Relaxed structures: GaAlBP3

Shear strain was applied to GaAlBP3 between [010] and [001]. The strain is the decrease of the right angle between them, in hundredths of a radian. Indices refer to the conventional cell of the ordered crystal (C2221). Only the atoms relaxed in the strained cells.

GaAlBP3 (C2221), +1.5% shear strain between [010] and [001], relaxed in PBE (VASP):
{"group": "C2", "cell": {"a": 15.422, "b": 5.236, "c": 5.146, "beta": 90.86}, "sites": [["Al", "4c", 0.2464, 0.498, 0.2507], ["B", "4c", 0.0744, 0.5, 0.7507], ["Ga", "4c", 0.083, 0.9993, 0.2508], ["P", "2a", 0, 0.2953, 0], ["P", "2b", 0, 0.7056, 0.5], ["P", "4c", 0.1566, 0.7211, 0.9573], ["P", "4c", 0.1567, 0.2812, 0.5448]]}

GaAlBP3 (C2221), +3% shear strain between [010] and [001], relaxed in PBE (VASP):
{"group": "C2", "cell": {"a": 15.423, "b": 5.236, "c": 5.147, "beta": 91.72}, "sites": [["Al", "4c", 0.2464, 0.4961, 0.2514], ["B", "4c", 0.0744, 0.4999, 0.7514], ["Ga", "4c", 0.083, 0.9986, 0.2516], ["P", "2a", 0, 0.2957, 0], ["P", "2b", 0, 0.706, 0.5], ["P", "4c", 0.1565, 0.7222, 0.9583], ["P", "4c", 0.1568, 0.2823, 0.5458]]}

GaAlBP3 (C2221), +4.5% shear strain between [010] and [001], relaxed in PBE (VASP):
{"group": "C2", "cell": {"a": 15.426, "b": 5.236, "c": 5.147, "beta": 92.58}, "sites": [["Al", "4c", 0.2465, 0.4941, 0.2522], ["B", "4c", 0.0745, 0.4999, 0.7521], ["Ga", "4c", 0.0831, 0.9979, 0.2524], ["P", "2a", 0, 0.2961, 0], ["P", "2b", 0, 0.7063, 0.5], ["P", "4c", 0.1565, 0.7233, 0.9594], ["P", "4c", 0.1569, 0.2836, 0.5468]]}
